Relaxed structures from a DFT study of Bi on La's site in La2O3 (Ia-3)

They can include metastable forms and reference structures, such as a clean host or a free molecule. Learned potentials proposed many of the starting structures, and made any amorphous part.

A periodic cell (1 Bi, 63 La and 96 O atoms, charge +1, atomic moments summing to 0.8 μB), relaxed in r2SCAN:
160
Lattice="-11.3787 -11.3787 0 -11.3787 0 -11.3787 0 -11.3787 -11.3787" pbc="T T T"
O -12.893 -12.785 -21.732
O -15.9 -15.473 -21.302
O -18.534 -18.227 -21.17
La -14.55 -17.061 -19.912
La -13.874 -11.393 -19.916
La -17.07 -14.224 -19.584
La -11.345 -8.53 -19.58
O -15.59 -12.532 -18.668
O -18.53 -15.902 -18.645
O -12.538 -12.964 -18.573
O -9.908 -10.213 -18.636
O -18.227 -21.17 -18.534
O -15.903 -18.645 -18.53
O -12.969 -9.921 -18.276
O -21.173 -18.533 -18.225
O -15.482 -15.6 -18.232
La -14.224 -19.583 -17.069
La -17.066 -17.066 -17.066
La -19.911 -14.549 -17.061
La -14.221 -13.895 -17.073
La -11.377 -11.377 -17.065
La -5.692 -11.378 -17.067
La -8.526 -8.859 -17.055
O -15.475 -21.301 -15.9
O -18.646 -18.529 -15.903
O -12.969 -15.61 -15.91
O -9.803 -12.841 -15.916
O -15.484 -9.918 -15.912
O -12.532 -18.666 -15.59
O -18.231 -15.482 -15.601
O -15.909 -12.968 -15.612
O -10.225 -9.797 -15.607
O -12.54 -7.278 -15.609
O -15.6 -18.231 -15.482
O -21.302 -15.899 -15.474
O -9.919 -15.912 -15.484
O -12.843 -12.537 -15.498
O -7.149 -10.217 -15.478
La -17.061 -19.911 -14.551
La -11.381 -14.224 -14.556
La -19.585 -17.07 -14.224
La -13.895 -17.07 -14.221
La -14.555 -11.38 -14.225
La -8.867 -11.378 -14.222
La -3.179 -11.413 -14.227
La -13.899 -5.702 -14.231
La -11.393 -19.914 -13.874
La -17.072 -14.22 -13.897
La -5.702 -14.232 -13.897
La -11.38 -8.535 -13.89
O -9.921 -18.276 -12.968
O -15.611 -15.909 -12.97
O -18.573 -12.538 -12.966
O -7.151 -12.533 -12.96
O -12.845 -10.22 -12.965
O -9.917 -6.842 -12.955
O -12.785 -21.73 -12.895
O -12.543 -4.121 -12.85
O -12.537 -15.497 -12.843
O -10.221 -12.965 -12.845
O -21.734 -12.892 -12.785
O -15.915 -9.802 -12.842
O -4.481 -9.788 -12.836
O -6.846 -7.273 -12.839
O -12.964 -18.571 -12.539
O -18.667 -15.589 -12.534
O -7.279 -15.609 -12.539
O -4.121 -12.85 -12.543
O -15.498 -12.842 -12.538
O -9.793 -9.913 -12.537
O -12.96 -7.151 -12.534
La -11.377 -17.064 -11.375
La -5.691 -17.068 -11.377
La -14.225 -14.555 -11.381
La -19.915 -13.874 -11.394
La -8.536 -13.89 -11.379
La -17.065 -11.376 -11.378
La -11.38 -11.379 -11.38
La -5.692 -11.381 -11.381
La -14.222 -8.867 -11.378
La -2.842 -8.88 -11.364
La -8.533 -8.203 -11.378
La -11.38 -5.693 -11.381
La -5.691 -5.688 -11.379
La -14.226 -3.178 -11.414
La -8.531 -19.578 -11.343
O -9.797 -15.606 -10.223
O -12.965 -12.845 -10.221
O -18.636 -9.907 -10.214
O -7.26 -9.915 -10.22
O -4.091 -7.166 -10.226
O -15.479 -7.148 -10.219
O -9.793 -4.185 -10.219
O -1.029 -9.862 -9.972
O -10.215 -18.636 -9.907
O -15.912 -15.483 -9.92
O -18.278 -12.968 -9.923
O -6.843 -12.955 -9.917
O -12.537 -9.793 -9.913
O -10.22 -7.26 -9.915
O -9.972 -1.026 -9.865
O -12.842 -15.915 -9.803
O -9.913 -12.536 -9.794
O -15.607 -10.225 -9.798
O -4.185 -10.219 -9.794
O -7.148 -6.848 -9.789
O -12.836 -4.48 -9.79
La -11.378 -14.222 -8.868
La -17.055 -8.526 -8.86
La -5.686 -8.536 -8.863
La -11.363 -2.842 -8.883
La -8.86 -17.055 -8.525
La -13.89 -11.38 -8.536
La -8.203 -11.377 -8.534
La -19.58 -11.342 -8.531
La -8.862 -5.685 -8.537
La -3.174 -5.687 -8.534
La -11.378 -8.533 -8.203
La -5.698 -2.845 -8.209
O -15.611 -12.539 -7.279
O -9.916 -10.22 -7.26
O -1.457 -6.857 -7.285
O -12.839 -6.845 -7.275
O -7.157 -4.526 -7.275
O -12.534 -12.96 -7.151
O -4.527 -7.275 -7.157
O -10.224 -4.09 -7.168
O -10.218 -15.478 -7.148
O -6.849 -9.787 -7.148
O -4.113 -4.227 -6.856
O -7.285 -1.455 -6.859
O -7.274 -12.838 -6.847
O -12.956 -9.916 -6.842
O -9.789 -7.147 -6.849
La -14.234 -13.898 -5.702
La -11.383 -11.38 -5.692
La -5.689 -11.377 -5.692
La -8.537 -8.861 -5.687
La -2.846 -8.207 -5.697
La -11.379 -5.688 -5.691
La -5.691 -5.691 -5.692
La -0.002 -5.688 -5.69
La -8.533 -3.173 -5.687
O -9.789 -12.835 -4.481
O -7.276 -7.157 -4.527
O -1.587 -4.222 -4.53
O -10.22 -9.792 -4.186
O -6.854 -4.112 -4.227
O -4.532 -1.586 -4.224
O -12.851 -12.543 -4.121
O -7.168 -10.225 -4.092
O -4.228 -6.855 -4.112
La -11.414 -14.226 -3.179
La -5.688 -8.533 -3.174
La -8.883 -11.362 -2.843
La -8.208 -5.697 -2.846
O -4.224 -4.532 -1.585
O -6.858 -7.284 -1.456
O -9.863 -9.971 -1.026
Bi -11.378 -11.378 -0.002

A periodic cell (32 La and 48 O atoms), relaxed in HSE06:
80
Lattice="0 0 -11.3787 0 11.3787 0 11.3787 0 0" pbc="T T T"
O 4.106 1.464 -10.218
O 7.274 4.226 -10.218
O 1.584 7.153 -10.219
O 9.795 9.915 -10.219
O 10.219 1.584 -9.915
O 1.161 4.106 -9.915
O 6.849 7.273 -9.915
O 4.529 9.794 -9.915
O 7.153 1.16 -9.795
O 4.226 4.529 -9.795
O 9.915 6.849 -9.794
O 1.464 10.219 -9.795
La 5.689 2.845 -8.869
La 0 8.534 -8.869
La 3.18 0 -8.534
La 8.869 0 -8.534
La 2.51 5.689 -8.534
La 8.199 5.69 -8.534
La 0 2.845 -8.199
La 5.689 8.534 -8.199
O 1.464 1.161 -7.273
O 9.915 4.529 -7.273
O 4.225 6.849 -7.273
O 7.153 10.219 -7.273
O 4.529 1.584 -7.153
O 6.849 4.105 -7.153
O 1.16 7.274 -7.153
O 10.219 9.795 -7.153
O 9.794 1.464 -6.85
O 1.584 4.226 -6.85
O 7.273 7.153 -6.849
O 4.106 9.915 -6.849
La 0 0 -5.689
La 5.689 0 -5.689
La 2.845 2.51 -5.689
La 8.534 3.18 -5.69
La 0 5.689 -5.689
La 5.689 5.689 -5.689
La 2.845 8.199 -5.689
La 8.534 8.869 -5.689
O 7.273 1.464 -4.529
O 4.105 4.225 -4.529
O 9.795 7.153 -4.529
O 1.584 9.915 -4.529
O 1.16 1.584 -4.226
O 10.219 4.105 -4.226
O 4.529 7.273 -4.226
O 6.85 9.795 -4.226
O 4.226 1.16 -4.105
O 7.153 4.529 -4.105
O 1.464 6.849 -4.106
O 9.915 10.218 -4.106
La 5.69 2.845 -3.18
La 0 8.534 -3.18
La 2.51 0 -2.845
La 8.199 0 -2.845
La 3.18 5.689 -2.845
La 8.869 5.689 -2.845
La 0 2.845 -2.51
La 5.689 8.534 -2.51
O 9.915 1.16 -1.584
O 1.464 4.529 -1.584
O 7.153 6.85 -1.584
O 4.225 10.219 -1.584
O 6.849 1.584 -1.464
O 4.529 4.105 -1.464
O 10.218 7.273 -1.464
O 1.16 9.795 -1.464
O 1.584 1.464 -1.16
O 9.795 4.226 -1.16
O 4.105 7.153 -1.16
O 7.273 9.915 -1.16
La 0 0 0
La 5.689 0 0
La 8.534 2.51 0
La 2.845 3.18 0
La 0 5.689 0
La 5.689 5.689 0
La 8.534 8.199 0
La 2.845 8.869 0

A periodic cell (1 Bi, 31 La and 48 O atoms, charge +2), relaxed in HSE06:
80
Lattice="0 0 -11.3787 0 11.3787 0 11.3787 0 0" pbc="T T T"
La 8.531 2.479 -11.352
La 2.852 3.184 -11.321
O 9.955 10.034 -10.486
O 4.153 1.476 -10.212
O 7.304 4.209 -10.229
O 1.579 7.22 -10.226
O 10.482 1.422 -10.036
O 1.343 10.484 -9.959
O 1.169 4.155 -9.905
O 6.86 7.29 -9.936
O 4.445 9.799 -9.933
O 7.219 1.155 -9.801
O 4.224 4.521 -9.791
O 9.93 6.934 -9.799
La 5.717 2.855 -8.861
La 0.028 8.531 -8.902
La 3.182 0.06 -8.527
La 2.518 5.718 -8.526
La 8.207 5.709 -8.538
La 8.897 11.351 -8.533
La 0.058 2.856 -8.197
La 5.666 8.532 -8.211
O 9.932 4.519 -7.291
O 4.215 6.867 -7.26
O 7.167 10.224 -7.308
O 1.473 1.17 -7.227
O 4.52 1.589 -7.156
O 6.866 4.121 -7.165
O 1.152 7.305 -7.17
O 10.222 9.797 -7.223
O 9.797 1.447 -6.935
O 1.589 4.225 -6.859
O 7.258 7.162 -6.871
O 4.088 9.934 -6.863
La 5.689 0.001 -5.692
La 2.854 2.519 -5.662
La 8.531 3.169 -5.714
La 0 5.688 -5.691
La 5.689 5.69 -5.691
La 2.844 8.209 -5.671
La 8.522 8.859 -5.72
La -0.001 11.377 -5.691
O 7.289 1.444 -4.519
O 4.12 4.216 -4.514
O 9.789 7.153 -4.526
O 1.581 9.93 -4.447
O 1.154 1.58 -4.161
O 10.223 4.072 -4.214
O 4.509 7.258 -4.219
O 6.855 9.789 -4.228
O 9.902 10.209 -4.157
O 4.209 1.152 -4.076
O 7.161 4.51 -4.123
O 1.444 6.861 -4.091
La 5.709 2.844 -3.173
La 11.316 8.524 -3.186
La 8.858 5.662 -2.858
La 8.194 11.317 -2.856
La 2.478 0.029 -2.85
La 3.169 5.666 -2.848
La 11.35 2.847 -2.483
La 5.66 8.523 -2.521
O 1.446 4.445 -1.583
O 7.152 6.855 -1.591
O 4.156 10.222 -1.584
O 6.934 1.582 -1.45
O 10.209 7.223 -1.478
O 10.033 0.895 -1.425
O 4.517 4.089 -1.447
O 0.894 9.957 -1.347
O 9.796 4.157 -1.159
O 4.071 7.168 -1.156
O 7.223 9.903 -1.171
O 1.42 1.345 -0.897
La 8.525 8.194 -0.064
La 5.687 0.001 -0.004
Bi 11.377 0 -0.002
La 5.687 5.69 -0.001
La 11.376 5.689 -0.002
La 2.847 8.899 -0.029

A periodic cell (1 Bi, 31 La and 48 O atoms, charge +1, net moment 1 μB), relaxed in HSE06:
80
Lattice="0 0 -11.3787 0 11.3787 0 11.3787 0 0" pbc="T T T"
La 8.534 2.488 -11.368
La 2.846 3.186 -11.343
O 9.867 9.98 -10.362
O 4.135 1.477 -10.212
O 7.288 4.219 -10.229
O 1.575 7.197 -10.223
O 10.351 1.514 -9.978
O 1.165 4.143 -9.908
O 6.853 7.285 -9.931
O 4.481 9.803 -9.928
O 1.398 10.363 -9.875
O 7.19 1.162 -9.802
O 4.225 4.532 -9.79
O 9.918 6.897 -9.803
La 5.705 2.856 -8.865
La 0.008 8.54 -8.897
La 3.178 0.041 -8.532
La 2.513 5.712 -8.528
La 8.201 5.702 -8.54
La 8.891 11.372 -8.54
La 0.032 2.852 -8.199
La 5.675 8.54 -8.209
O 9.924 4.526 -7.284
O 4.219 6.865 -7.266
O 7.159 10.228 -7.296
O 1.47 1.173 -7.242
O 4.524 1.594 -7.152
O 6.857 4.118 -7.159
O 1.149 7.296 -7.166
O 10.214 9.802 -7.198
O 9.796 1.459 -6.895
O 1.586 4.233 -6.853
O 7.259 7.16 -6.866
O 4.094 9.931 -6.859
La 5.686 0.005 -5.693
La 11.374 0.003 -5.694
La 2.849 2.521 -5.673
La 8.531 3.177 -5.703
La 5.687 5.693 -5.691
La 11.375 5.692 -5.691
La 2.837 8.21 -5.683
La 8.521 8.864 -5.711
O 7.278 1.454 -4.524
O 4.111 4.226 -4.52
O 9.786 7.153 -4.532
O 1.575 9.927 -4.486
O 1.155 1.583 -4.187
O 10.221 4.088 -4.218
O 4.511 7.267 -4.226
O 6.844 9.793 -4.233
O 4.211 1.155 -4.089
O 7.152 4.519 -4.116
O 1.447 6.861 -4.099
O 9.9 10.214 -4.144
La 5.694 2.844 -3.177
La 11.334 8.533 -3.186
La 8.858 5.675 -2.857
La 8.191 11.343 -2.851
La 2.481 0.016 -2.845
La 3.169 5.682 -2.845
La 11.363 2.845 -2.487
La 5.667 8.527 -2.521
O 1.451 4.489 -1.581
O 7.145 6.851 -1.592
O 4.179 10.221 -1.583
O 9.973 1.023 -1.512
O 6.89 1.582 -1.459
O 4.519 4.101 -1.454
O 10.206 7.242 -1.477
O 1.011 9.877 -1.403
O 9.794 4.187 -1.163
O 4.082 7.167 -1.156
O 7.233 9.908 -1.171
O 1.505 1.405 -1.022
La 5.686 0.006 -0.004
Bi 11.376 0.002 -0.005
La 5.684 5.692 -0.002
La 11.373 5.692 -0.003
La 8.526 8.2 -0.042
La 2.837 8.896 -0.014

A periodic cell (1 Bi, 31 La and 48 O atoms), relaxed in HSE06:
80
Lattice="0 0 -11.3787 0 11.3787 0 11.3787 0 0" pbc="T T T"
La 2.853 3.176 -11.364
Bi 0.015 11.367 -11.376
O 4.132 1.468 -10.211
O 7.29 4.219 -10.223
O 1.589 7.166 -10.22
O 9.812 9.914 -10.249
O 10.264 1.57 -9.922
O 1.175 4.12 -9.909
O 6.861 7.271 -9.92
O 4.527 9.796 -9.917
O 7.178 1.153 -9.801
O 4.24 4.528 -9.789
O 9.926 6.856 -9.798
O 1.461 10.26 -9.811
La 5.711 2.844 -8.869
La 0.01 8.542 -8.887
La 3.191 0.012 -8.535
La 2.518 5.695 -8.53
La 8.213 5.688 -8.538
La 8.898 11.375 -8.546
La 0.025 2.839 -8.201
La 5.695 8.535 -8.203
O 1.481 1.162 -7.257
O 9.931 4.523 -7.275
O 4.234 6.852 -7.268
O 7.166 10.218 -7.281
O 4.539 1.587 -7.15
O 6.866 4.107 -7.152
O 1.165 7.277 -7.158
O 10.23 9.794 -7.167
O 9.812 1.458 -6.858
O 7.277 7.149 -6.856
O 4.113 9.916 -6.852
O 1.598 4.226 -6.847
La 2.857 2.507 -5.678
La 8.549 3.171 -5.692
La 0.01 5.686 -5.689
La 5.698 5.686 -5.688
La 2.848 8.199 -5.688
La 8.539 8.863 -5.699
La 0.01 11.373 -5.691
La 5.698 11.377 -5.692
O 7.284 1.455 -4.528
O 4.119 4.222 -4.523
O 9.799 7.145 -4.532
O 1.588 9.913 -4.52
O 1.166 1.574 -4.212
O 10.231 4.095 -4.221
O 4.531 7.266 -4.226
O 6.854 9.787 -4.233
O 4.231 1.153 -4.098
O 7.165 4.518 -4.11
O 1.468 6.849 -4.103
O 9.917 10.21 -4.124
La 5.7 2.837 -3.177
La 11.372 8.532 -3.18
La 2.501 -0.001 -2.832
La 3.185 5.683 -2.841
La 8.879 5.677 -2.848
La 8.209 11.361 -2.843
La 0.007 2.828 -2.491
La 5.691 8.525 -2.513
O 9.922 1.135 -1.588
O 1.472 4.519 -1.575
O 7.158 6.842 -1.588
O 4.223 10.216 -1.58
O 6.864 1.574 -1.463
O 4.536 4.1 -1.46
O 10.223 7.254 -1.471
O 1.139 9.795 -1.46
O 9.809 4.212 -1.156
O 4.107 7.155 -1.158
O 7.265 9.905 -1.164
O 1.587 1.453 -1.124
La 8.558 2.487 -0.001
La 0.009 5.686 0.001
La 5.697 5.685 0
La 8.545 8.195 -0.016
La 2.844 8.881 -0.004
La 5.699 11.377 0.001

A periodic cell (1 Bi, 31 La and 48 O atoms, charge -1, net moment 1 μB), relaxed in HSE06:
80
Lattice="0 0 -11.3787 0 11.3787 0 11.3787 0 0" pbc="T T T"
La 2.825 3.148 -11.375
La 8.554 8.229 -11.368
Bi 0.243 0.234 -11.145
O 4.125 1.46 -10.233
O 7.26 4.22 -10.233
O 1.58 7.129 -10.224
O 9.692 9.839 -10.057
O 10.136 1.609 -9.917
O 1.158 4.117 -9.92
O 6.844 7.262 -9.925
O 4.538 9.801 -9.915
O 7.138 1.157 -9.808
O 4.217 4.513 -9.808
O 9.913 6.813 -9.807
O 1.473 10.127 -9.771
La 5.691 2.83 -8.886
La 11.343 8.527 -8.877
La 3.157 0.006 -8.565
La 8.2 5.673 -8.555
La 2.505 5.685 -8.549
La 8.844 11.363 -8.538
La 0.016 2.815 -8.233
La 5.688 8.533 -8.212
O 1.469 1.147 -7.264
O 9.919 4.517 -7.288
O 4.228 6.843 -7.284
O 7.14 10.207 -7.269
O 4.522 1.572 -7.172
O 6.852 4.095 -7.163
O 1.154 7.251 -7.16
O 10.219 9.782 -7.119
O 9.81 1.466 -6.852
O 1.58 4.209 -6.868
O 7.276 7.14 -6.86
O 4.101 9.909 -6.862
La 2.84 2.497 -5.698
La 8.541 3.169 -5.701
La 5.691 5.68 -5.699
La 11.375 5.684 -5.701
La 2.833 8.191 -5.708
La 8.537 8.862 -5.684
La 5.687 11.367 -5.698
La 11.374 11.369 -5.695
O 1.582 9.904 -4.566
O 7.272 1.454 -4.545
O 4.104 4.22 -4.537
O 9.796 7.148 -4.54
O 1.166 1.571 -4.252
O 10.216 4.11 -4.25
O 4.53 7.267 -4.241
O 6.85 9.788 -4.233
O 4.228 1.146 -4.13
O 7.149 4.52 -4.113
O 1.464 6.835 -4.118
O 9.919 10.21 -4.102
La 5.682 2.824 -3.19
La 0.021 8.545 -3.152
La 8.872 5.697 -2.853
La 2.513 11.334 -2.852
La 8.237 0.013 -2.833
La 3.177 5.681 -2.847
La 11.374 2.843 -2.547
La 5.706 8.528 -2.518
O 9.848 1.324 -1.698
O 1.475 4.529 -1.579
O 7.157 6.84 -1.593
O 4.27 10.211 -1.598
O 6.822 1.574 -1.477
O 4.527 4.092 -1.473
O 10.218 7.278 -1.47
O 1.331 9.682 -1.542
O 1.617 1.464 -1.252
O 9.791 4.26 -1.17
O 4.12 7.132 -1.173
O 7.287 9.91 -1.171
La 8.535 2.503 -0.046
La 0 5.686 -0.015
La 5.691 5.678 -0.013
La 2.851 8.835 -0.017
La 5.695 11.367 -0.011

A periodic cell (1 Bi, 31 La and 48 O atoms, charge -2), relaxed in HSE06:
80
Lattice="0 0 -11.3787 0 11.3787 0 11.3787 0 0" pbc="T T T"
La 8.528 8.206 -11.365
La 2.813 3.145 -11.336
Bi 0.497 0.489 -10.893
O 4.18 1.475 -10.24
O 7.265 4.21 -10.246
O 1.578 7.136 -10.224
O 10.097 1.671 -9.884
O 1.149 4.171 -9.906
O 6.816 7.237 -9.926
O 9.495 9.705 -9.917
O 4.556 9.807 -9.909
O 7.145 1.156 -9.811
O 4.224 4.518 -9.793
O 9.908 6.774 -9.812
O 1.504 10.088 -9.712
La 5.704 2.827 -8.892
La 11.31 8.533 -8.881
La 3.153 0.043 -8.576
La 2.496 5.695 -8.553
La 8.197 5.661 -8.558
La 8.822 11.367 -8.535
La 0.054 2.804 -8.236
La 5.689 8.537 -8.213
O 9.91 4.525 -7.287
O 4.231 6.843 -7.284
O 7.131 10.213 -7.255
O 1.485 1.141 -7.21
O 4.527 1.586 -7.166
O 6.852 4.096 -7.158
O 1.144 7.257 -7.17
O 10.231 9.784 -7.094
O 1.596 4.215 -6.862
O 7.274 7.139 -6.861
O 4.102 9.9 -6.856
O 9.816 1.471 -6.834
La 2.836 2.489 -5.685
La 8.547 3.168 -5.701
La 5.691 5.682 -5.699
La 11.37 5.681 -5.722
La 2.831 8.19 -5.719
La 8.539 8.858 -5.684
La 5.667 11.36 -5.699
La 11.371 11.373 -5.683
O 7.246 1.456 -4.574
O 9.778 7.127 -4.557
O 1.577 9.899 -4.605
O 4.106 4.222 -4.537
O 10.223 4.126 -4.258
O 6.832 9.769 -4.252
O 1.165 1.57 -4.244
O 4.529 7.265 -4.242
O 4.22 1.135 -4.125
O 7.147 4.52 -4.115
O 1.464 6.807 -4.143
O 9.906 10.199 -4.096
La 5.67 2.822 -3.191
La 0.024 8.518 -3.175
La 8.213 0.016 -2.862
La 3.177 5.68 -2.843
La 8.867 5.696 -2.85
La 2.508 11.303 -2.848
La 11.375 2.845 -2.567
La 5.704 8.531 -2.522
O 9.714 1.462 -1.894
O 1.473 9.486 -1.677
O 1.48 4.546 -1.574
O 7.136 6.824 -1.611
O 4.295 10.222 -1.595
O 6.784 1.568 -1.481
O 4.533 4.093 -1.48
O 10.207 7.284 -1.483
O 1.68 1.495 -1.292
O 9.793 4.286 -1.159
O 4.135 7.122 -1.167
O 7.293 9.898 -1.182
La 8.543 2.5 -0.077
La 0.003 5.698 -0.019
La 5.689 5.658 -0.021
La 2.855 8.812 -0.014
La 5.707 11.362 -0.007

A periodic cell (32 La and 48 O atoms), relaxed in DD-RSH-CAM:
80
Lattice="0 0 -11.3787 0 11.3787 0 11.3787 0 0" pbc="T T T"
O 4.108 1.464 -10.215
O 7.271 4.225 -10.215
O 1.581 7.154 -10.215
O 9.797 9.915 -10.215
O 10.215 1.581 -9.915
O 1.164 4.108 -9.915
O 6.853 7.271 -9.915
O 4.526 9.797 -9.915
O 7.154 1.163 -9.797
O 4.225 4.525 -9.797
O 9.915 6.853 -9.797
O 1.464 10.215 -9.797
La 5.689 2.845 -8.873
La 0 8.534 -8.873
La 3.184 0 -8.534
La 8.873 0 -8.534
La 2.505 5.689 -8.534
La 8.195 5.69 -8.534
La 0 2.845 -8.195
La 5.689 8.534 -8.195
O 1.464 1.164 -7.271
O 9.915 4.526 -7.271
O 4.225 6.853 -7.271
O 7.153 10.215 -7.271
O 4.525 1.581 -7.153
O 6.853 4.108 -7.153
O 1.164 7.271 -7.153
O 10.215 9.797 -7.153
O 9.797 1.464 -6.853
O 1.581 4.225 -6.853
O 7.271 7.154 -6.853
O 4.108 9.915 -6.853
La 0 0 -5.689
La 5.689 0 -5.689
La 2.845 2.505 -5.689
La 8.534 3.184 -5.69
La 0 5.689 -5.689
La 5.689 5.689 -5.689
La 2.845 8.195 -5.689
La 8.534 8.873 -5.689
O 7.271 1.464 -4.526
O 4.108 4.225 -4.526
O 9.798 7.153 -4.526
O 1.582 9.915 -4.526
O 1.163 1.581 -4.225
O 10.215 4.108 -4.225
O 4.526 7.271 -4.225
O 6.853 9.797 -4.225
O 4.225 1.164 -4.108
O 7.154 4.526 -4.108
O 1.464 6.853 -4.108
O 9.915 10.215 -4.108
La 5.69 2.845 -3.184
La 0 8.534 -3.184
La 2.505 0 -2.845
La 8.195 0 -2.845
La 3.184 5.689 -2.845
La 8.873 5.689 -2.845
La 0 2.845 -2.505
La 5.689 8.534 -2.506
O 9.915 1.163 -1.581
O 1.464 4.526 -1.582
O 7.153 6.853 -1.581
O 4.225 10.215 -1.581
O 6.853 1.582 -1.464
O 4.526 4.108 -1.464
O 10.215 7.27 -1.464
O 1.163 9.797 -1.464
O 1.581 1.464 -1.163
O 9.797 4.225 -1.164
O 4.108 7.153 -1.164
O 7.27 9.915 -1.164
La 0 0 0
La 5.689 0 0
La 8.534 2.505 0
La 2.845 3.184 0
La 0 5.689 0
La 5.689 5.689 0
La 8.534 8.195 0
La 2.845 8.873 0

A periodic cell (1 Bi, 31 La and 48 O atoms, charge +2), relaxed in DD-RSH-CAM:
80
Lattice="0 0 -11.3787 0 11.3787 0 11.3787 0 0" pbc="T T T"
La 8.539 2.462 -11.356
La 2.849 3.183 -11.318
O 9.977 10.046 -10.502
O 4.159 1.477 -10.209
O 7.301 4.2 -10.228
O 1.576 7.225 -10.225
O 10.499 1.399 -10.05
O 1.33 10.5 -9.982
O 1.173 4.161 -9.903
O 6.865 7.284 -9.937
O 4.437 9.802 -9.933
O 7.223 1.155 -9.807
O 4.224 4.515 -9.795
O 9.93 6.94 -9.803
La 5.721 2.851 -8.865
La 0.024 8.538 -8.919
La 3.182 0.067 -8.529
La 2.515 5.724 -8.528
La 8.203 5.706 -8.539
La 8.914 11.355 -8.542
La 0.062 2.851 -8.198
La 5.67 8.532 -8.207
O 9.934 4.514 -7.285
O 4.217 6.869 -7.258
O 7.174 10.225 -7.307
O 1.473 1.172 -7.22
O 4.515 1.587 -7.155
O 6.868 4.123 -7.163
O 1.151 7.303 -7.179
O 10.221 9.803 -7.229
O 9.801 1.447 -6.942
O 1.585 4.226 -6.866
O 7.256 7.161 -6.873
O 4.094 9.934 -6.868
La 5.688 0.001 -5.691
La 2.851 2.514 -5.66
La 8.533 3.174 -5.71
La 0 5.69 -5.691
La 5.688 5.69 -5.691
La 2.843 8.202 -5.675
La 8.526 8.864 -5.724
La 11.377 11.377 -5.689
O 7.283 1.444 -4.515
O 4.122 4.217 -4.511
O 9.79 7.152 -4.519
O 1.577 9.93 -4.442
O 1.156 1.575 -4.157
O 10.224 4.076 -4.204
O 4.508 7.256 -4.218
O 6.861 9.791 -4.23
O 9.9 10.205 -4.161
O 4.201 1.154 -4.078
O 7.159 4.508 -4.125
O 1.443 6.865 -4.097
La 5.706 2.844 -3.174
La 11.314 8.527 -3.187
La 8.86 5.657 -2.854
La 8.191 11.313 -2.853
La 2.462 0.024 -2.843
La 3.171 5.671 -2.847
La 11.353 2.838 -2.466
La 5.657 8.529 -2.517
O 1.445 4.438 -1.58
O 7.15 6.863 -1.591
O 4.152 10.222 -1.579
O 10.205 7.217 -1.481
O 10.046 0.877 -1.402
O 6.94 1.578 -1.449
O 4.512 4.096 -1.446
O 0.876 9.98 -1.333
O 9.803 4.153 -1.159
O 4.076 7.175 -1.156
O 7.218 9.901 -1.173
O 1.397 1.329 -0.882
La 8.526 8.191 -0.069
La 5.687 0 -0.006
Bi 11.376 0 -0.001
La -0.001 5.691 -0.002
La 5.691 5.69 -0.001
La 2.839 8.916 -0.029

A periodic cell (1 Bi, 31 La and 48 O atoms, charge +1, net moment 1 μB), relaxed in DD-RSH-CAM:
80
Lattice="0 0 -11.3787 0 11.3787 0 11.3787 0 0" pbc="T T T"
La 8.535 2.482 -11.367
La 2.846 3.19 -11.34
O 9.878 9.982 -10.363
O 4.138 1.478 -10.209
O 7.287 4.219 -10.223
O 1.573 7.2 -10.222
O 10.353 1.502 -9.98
O 1.168 4.145 -9.908
O 6.858 7.283 -9.929
O 4.475 9.806 -9.925
O 1.396 10.364 -9.886
O 7.191 1.162 -9.806
O 4.223 4.528 -9.793
O 9.919 6.904 -9.806
La 5.707 2.856 -8.872
La 0.011 8.542 -8.903
La 3.182 0.044 -8.532
La 2.505 5.714 -8.529
La 8.197 5.704 -8.538
La 8.897 11.369 -8.541
La 0.035 2.853 -8.196
La 5.671 8.536 -8.204
O 9.922 4.522 -7.281
O 4.215 6.867 -7.262
O 7.158 10.221 -7.296
O 1.47 1.175 -7.24
O 4.52 1.591 -7.155
O 6.86 4.123 -7.161
O 1.155 7.294 -7.165
O 10.213 9.804 -7.199
O 9.8 1.459 -6.901
O 1.584 4.23 -6.857
O 7.257 7.162 -6.868
O 4.096 9.931 -6.863
La 5.687 0.005 -5.694
La 11.376 0.003 -5.693
La 2.848 2.513 -5.67
La 8.53 3.18 -5.706
La 5.686 5.694 -5.691
La 11.376 5.691 -5.692
La 2.839 8.205 -5.681
La 8.52 8.873 -5.711
O 7.276 1.456 -4.52
O 4.115 4.223 -4.518
O 9.788 7.155 -4.529
O 1.572 9.925 -4.48
O 1.155 1.58 -4.186
O 10.214 4.09 -4.219
O 4.508 7.264 -4.222
O 6.848 9.796 -4.23
O 4.212 1.162 -4.09
O 7.154 4.516 -4.121
O 1.448 6.865 -4.102
O 9.901 10.211 -4.147
La 5.697 2.847 -3.18
La 11.33 8.534 -3.19
La 8.865 5.673 -2.857
La 8.188 11.339 -2.852
La 2.473 0.02 -2.844
La 3.173 5.678 -2.848
La 11.361 2.844 -2.481
La 5.667 8.528 -2.511
O 1.452 4.482 -1.577
O 7.147 6.856 -1.589
O 4.176 10.22 -1.582
O 9.974 1.021 -1.5
O 6.896 1.577 -1.459
O 4.514 4.103 -1.454
O 10.204 7.239 -1.477
O 1.01 9.887 -1.401
O 9.797 4.186 -1.164
O 4.081 7.165 -1.164
O 7.232 9.909 -1.174
O 1.493 1.404 -1.021
La 5.683 0.003 -0.004
Bi 11.376 0.002 -0.005
La 5.684 5.694 -0.002
La 11.373 5.691 -0.002
La 8.525 8.195 -0.045
La 2.838 8.905 -0.015
